Relaxed structures from a DFT study of Ce on Mg's site in MgO (Fm-3m)

They can include metastable forms, forms that only their symmetry keeps from distorting, and reference structures, such as a clean host or a free molecule. Many lattices were held, and may come from another functional.

A supercell with the defect (1 Ce, 31 Mg and 32 O atoms, charge +2), relaxed in r2SCAN:
64
Lattice="0 8.3859 0 -8.3859 0 0 0 0 8.3859" pbc="T T T"
O -6.202 0 0
Mg -4.193 0 0
O -2.184 0 0
Ce 0 -0.001 0
O -4.193 2.102 0
Mg -6.209 2.176 0
Mg -2.177 2.176 0
O 0 2.184 0
O -6.284 4.193 0
Mg -4.193 4.193 0
O -2.102 4.193 0
Mg 0 4.192 0
Mg -6.209 6.209 0
Mg -2.177 6.209 0
O 0 6.201 0
O -4.193 6.284 0
O -4.193 0 2.102
O -6.304 2.082 2.082
Mg -4.193 2.109 2.109
O -2.082 2.082 2.082
Mg -6.277 4.193 2.109
O -4.193 4.193 2.094
Mg -2.109 4.193 2.109
O 0 4.193 2.102
O -6.304 6.304 2.082
Mg -4.193 6.277 2.109
O -2.082 6.304 2.082
Mg -6.209 0 2.177
Mg -2.177 0 2.177
O 0 0 2.184
Mg 0 2.177 2.177
Mg 0 6.209 2.177
O -6.284 0 4.193
Mg -4.193 0 4.193
O -2.102 0 4.193
Mg 0 0 4.193
Mg -6.276 2.109 4.193
O -4.193 2.094 4.193
Mg -2.109 2.109 4.193
O 0 2.102 4.193
O -6.291 4.193 4.193
Mg -4.193 4.193 4.193
O -2.094 4.193 4.193
Mg 0 4.193 4.193
Mg -6.277 6.277 4.193
O -4.193 6.291 4.193
Mg -2.109 6.277 4.193
O 0 6.284 4.193
Mg -6.209 0 6.209
Mg -2.177 0 6.209
O 0 0 6.202
Mg 0 2.176 6.209
Mg 0 6.209 6.209
O -4.193 0 6.284
O -6.304 2.082 6.304
Mg -4.193 2.109 6.277
O -2.082 2.081 6.304
Mg -6.277 4.193 6.277
O -4.193 4.193 6.291
Mg -2.109 4.192 6.277
O 0 4.192 6.284
O -6.304 6.304 6.304
Mg -4.193 6.277 6.277
O -2.082 6.304 6.304

A supercell with the defect (1 Ce, 107 Mg and 108 O atoms, charge +2), relaxed in r2SCAN:
216
Lattice="0 12.5789 0 -12.5789 0 0 0 0 12.5789" pbc="T T T"
O -10.386 0 0
Mg -8.322 0 0
O -6.289 0 0
Mg -4.257 0 0
O -2.192 0 0
Ce 0 0 0
O -8.371 2.102 0
Mg -6.289 2.112 0
O -4.208 2.102 0
Mg -10.39 2.188 0
Mg -2.188 2.188 0
O 0 2.192 0
O -10.477 4.208 0
Mg -8.363 4.215 0
O -6.289 4.198 0
Mg -4.215 4.215 0
O -2.102 4.208 0
Mg 0 4.256 0
Mg -10.467 6.289 0
O -8.381 6.289 0
Mg -6.289 6.289 0
O -4.198 6.289 0
Mg -2.112 6.289 0
O 0 6.289 0
Mg 0 8.322 0
O -10.477 8.371 0
Mg -8.363 8.363 0
O -6.289 8.381 0
Mg -4.215 8.363 0
O -2.102 8.371 0
Mg -10.391 10.39 0
Mg -2.188 10.39 0
O 0 10.386 0
O -8.371 10.477 0
Mg -6.289 10.467 0
O -4.208 10.477 0
O -8.371 0 2.102
Mg -6.289 0 2.112
O -4.208 0 2.102
O -10.497 2.081 2.081
Mg -8.364 2.109 2.109
O -6.289 2.098 2.098
Mg -4.214 2.109 2.109
O -2.081 2.081 2.081
Mg -10.47 4.215 2.109
O -8.388 4.191 2.096
Mg -6.289 4.2 2.104
O -4.191 4.191 2.096
Mg -2.108 4.215 2.109
O 0 4.208 2.102
O -10.481 6.289 2.098
Mg -8.379 6.29 2.103
O -6.289 6.29 2.098
Mg -4.2 6.29 2.104
O -2.098 6.289 2.098
Mg 0 6.289 2.112
Mg -10.47 8.364 2.108
O -8.388 8.388 2.096
Mg -6.289 8.379 2.103
O -4.191 8.388 2.096
Mg -2.109 8.364 2.109
O 0 8.371 2.102
O -10.498 10.498 2.081
Mg -8.364 10.47 2.108
O -6.289 10.481 2.098
Mg -4.214 10.47 2.109
O -2.081 10.498 2.081
Mg -10.39 0 2.188
Mg -2.188 0 2.188
O 0 0 2.192
Mg 0 2.188 2.188
Mg 0 10.39 2.188
O -10.477 0 4.208
Mg -8.363 0 4.215
O -6.289 0 4.198
Mg -4.215 0 4.216
O -2.102 0 4.208
Mg -10.47 2.109 4.215
O -8.388 2.096 4.191
Mg -6.289 2.104 4.2
O -4.191 2.096 4.191
Mg -2.108 2.109 4.215
O 0 2.102 4.208
O -10.483 4.191 4.191
Mg -8.38 4.199 4.199
O -6.289 4.193 4.193
Mg -4.198 4.199 4.199
O -2.096 4.191 4.191
Mg 0 4.216 4.216
Mg -10.475 6.29 4.2
O -8.386 6.29 4.193
Mg -6.289 6.29 4.197
O -4.193 6.289 4.193
Mg -2.104 6.289 4.2
O 0 6.289 4.198
O -10.483 8.388 4.191
Mg -8.38 8.381 4.198
O -6.289 8.386 4.193
Mg -4.199 8.38 4.198
O -2.096 8.388 4.191
Mg 0 8.363 4.216
Mg -10.47 10.47 4.214
O -8.388 10.483 4.191
Mg -6.289 10.476 4.2
O -4.191 10.483 4.191
Mg -2.109 10.47 4.215
O 0 10.477 4.208
Mg 0 0 4.256
Mg -10.467 0 6.289
O -8.381 0 6.289
Mg -6.289 0 6.289
O -4.198 0 6.289
Mg -2.112 0 6.289
O 0 0 6.289
O -10.481 2.098 6.29
Mg -8.379 2.104 6.29
O -6.289 2.098 6.29
Mg -4.2 2.103 6.29
O -2.098 2.098 6.29
Mg 0 2.112 6.29
Mg -10.475 4.2 6.29
O -8.386 4.193 6.29
Mg -6.289 4.197 6.29
O -4.193 4.193 6.29
Mg -2.103 4.2 6.29
O 0 4.198 6.29
O -10.481 6.289 6.289
Mg -8.381 6.289 6.289
O -6.289 6.289 6.289
Mg -4.197 6.289 6.289
O -2.098 6.289 6.289
Mg 0 6.289 6.289
Mg -10.475 8.379 6.289
O -8.386 8.386 6.289
Mg -6.289 8.381 6.289
O -4.193 8.386 6.289
Mg -2.104 8.379 6.289
O 0 8.381 6.289
O -10.481 10.481 6.289
Mg -8.379 10.475 6.289
O -6.289 10.481 6.289
Mg -4.2 10.475 6.289
O -2.098 10.481 6.289
Mg 0 10.467 6.289
Mg 0 0 8.322
O -10.477 0 8.371
Mg -8.363 0 8.364
O -6.289 0 8.381
Mg -4.215 0 8.363
O -2.102 0 8.371
Mg -10.47 2.109 8.364
O -8.388 2.096 8.388
Mg -6.289 2.103 8.379
O -4.191 2.095 8.388
Mg -2.109 2.108 8.364
O 0 2.102 8.371
O -10.483 4.191 8.388
Mg -8.38 4.198 8.381
O -6.289 4.193 8.386
Mg -4.198 4.198 8.38
O -2.096 4.191 8.388
Mg 0 4.215 8.363
Mg -10.475 6.289 8.379
O -8.386 6.289 8.386
Mg -6.289 6.289 8.381
O -4.193 6.289 8.386
Mg -2.104 6.289 8.379
O 0 6.289 8.381
O -10.483 8.388 8.388
Mg -8.38 8.38 8.38
O -6.289 8.386 8.386
Mg -4.199 8.38 8.38
O -2.096 8.388 8.388
Mg 0 8.363 8.363
Mg -10.47 10.47 8.364
O -8.388 10.483 8.388
Mg -6.289 10.475 8.379
O -4.191 10.483 8.388
Mg -2.109 10.47 8.364
O 0 10.476 8.371
Mg -10.39 0 10.391
Mg -2.188 0 10.391
O 0 0 10.387
Mg 0 2.188 10.391
Mg 0 10.39 10.391
O -8.371 0 10.477
Mg -6.289 0 10.467
O -4.208 0 10.477
O -10.497 2.081 10.498
Mg -8.364 2.109 10.471
O -6.289 2.098 10.481
Mg -4.215 2.108 10.47
O -2.081 2.081 10.498
Mg -10.47 4.215 10.47
O -8.388 4.191 10.483
Mg -6.289 4.2 10.475
O -4.191 4.191 10.483
Mg -2.109 4.214 10.47
O 0 4.208 10.477
O -10.481 6.289 10.481
Mg -8.379 6.289 10.475
O -6.289 6.289 10.481
Mg -4.2 6.289 10.475
O -2.098 6.289 10.481
Mg 0 6.289 10.467
Mg -10.47 8.364 10.47
O -8.388 8.388 10.483
Mg -6.289 8.379 10.475
O -4.191 8.388 10.483
Mg -2.109 8.364 10.47
O 0 8.371 10.476
O -10.498 10.497 10.498
Mg -8.364 10.47 10.47
O -6.289 10.481 10.481
Mg -4.214 10.47 10.47
O -2.081 10.497 10.497

A supercell with the defect (1 Ce, 31 Mg and 32 O atoms, charge +2), relaxed in HSE06 with r2SCAN's correction to the forces for the k-mesh:
64
Lattice="0 8.3936 0 -8.3936 0 0 0 0 8.3936" pbc="T T T"
O -6.22 0 0
Mg -4.197 0 0
O -2.174 0 0
Ce 0 0 0
O -4.197 2.103 0
Mg -6.215 2.178 0
Mg -2.179 2.178 0
O 0 2.174 0
O -6.291 4.197 0
Mg -4.197 4.197 0
O -2.103 4.197 0
Mg 0 4.197 0
Mg -6.215 6.215 0
Mg -2.179 6.215 0
O 0 6.219 0
O -4.197 6.291 0
O -4.197 0 2.103
O -6.309 2.084 2.084
Mg -4.197 2.111 2.111
O -2.084 2.084 2.084
Mg -6.282 4.197 2.111
O -4.197 4.197 2.096
Mg -2.111 4.197 2.111
O 0 4.197 2.103
O -6.309 6.309 2.084
Mg -4.197 6.282 2.111
O -2.084 6.309 2.084
Mg -6.215 0 2.179
Mg -2.179 0 2.179
O 0 0 2.174
Mg 0 2.178 2.179
Mg 0 6.215 2.179
O -6.291 0 4.197
Mg -4.197 0 4.197
O -2.103 0 4.197
Mg 0 0 4.197
Mg -6.282 2.111 4.197
O -4.197 2.096 4.197
Mg -2.111 2.111 4.197
O 0 2.103 4.197
O -6.297 4.197 4.197
Mg -4.197 4.197 4.197
O -2.096 4.197 4.197
Mg 0 4.197 4.197
Mg -6.282 6.282 4.197
O -4.197 6.297 4.197
Mg -2.111 6.282 4.197
O 0 6.291 4.197
Mg -6.215 0 6.215
Mg -2.179 0 6.215
O 0 0 6.22
Mg 0 2.178 6.215
Mg 0 6.215 6.215
O -4.197 0 6.291
O -6.309 2.084 6.309
Mg -4.197 2.111 6.282
O -2.084 2.084 6.309
Mg -6.282 4.196 6.282
O -4.197 4.197 6.297
Mg -2.111 4.197 6.282
O 0 4.197 6.291
O -6.309 6.309 6.309
Mg -4.197 6.282 6.282
O -2.084 6.309 6.309

A supercell with the defect (1 Ce, 31 Mg and 32 O atoms, charge +2), relaxed in PBEsol with r2SCAN's correction to the forces for the k-mesh:
64
Lattice="0 8.4158 0 -8.4158 0 0 0 0 8.4158" pbc="T T T"
O -6.233 0 0
Mg -4.208 0 0
O -2.183 0 0
Ce 0 0 0
O -4.208 2.107 0
Mg -6.235 2.181 0
Mg -2.181 2.181 0
O 0 2.183 0
O -6.309 4.208 0
Mg -4.208 4.208 0
O -2.107 4.208 0
Mg 0 4.208 0
Mg -6.235 6.235 0
Mg -2.181 6.235 0
O 0 6.232 0
O -4.208 6.309 0
O -4.208 0 2.107
O -6.327 2.089 2.089
Mg -4.208 2.116 2.116
O -2.089 2.088 2.089
Mg -6.3 4.208 2.116
O -4.208 4.208 2.101
Mg -2.116 4.208 2.116
O 0 4.208 2.107
O -6.327 6.327 2.089
Mg -4.208 6.3 2.116
O -2.088 6.327 2.089
Mg -6.235 0 2.181
Mg -2.181 0 2.181
O 0 0 2.183
Mg 0 2.181 2.181
Mg 0 6.235 2.181
O -6.309 0 4.208
Mg -4.208 0 4.208
O -2.107 0 4.208
Mg 0 0 4.208
Mg -6.3 2.116 4.208
O -4.208 2.101 4.208
Mg -2.116 2.116 4.208
O 0 2.107 4.208
O -6.314 4.208 4.208
Mg -4.208 4.208 4.208
O -2.101 4.208 4.208
Mg 0 4.208 4.208
Mg -6.3 6.3 4.208
O -4.208 6.314 4.208
Mg -2.116 6.3 4.208
O 0 6.309 4.208
Mg -6.235 0 6.235
Mg -2.181 0 6.235
O 0 0 6.233
Mg 0 2.181 6.235
Mg 0 6.235 6.235
O -4.208 0 6.309
O -6.327 2.088 6.327
Mg -4.208 2.116 6.3
O -2.089 2.089 6.327
Mg -6.3 4.208 6.3
O -4.208 4.208 6.314
Mg -2.116 4.208 6.3
O 0 4.208 6.309
O -6.327 6.327 6.327
Mg -4.208 6.3 6.3
O -2.089 6.327 6.327
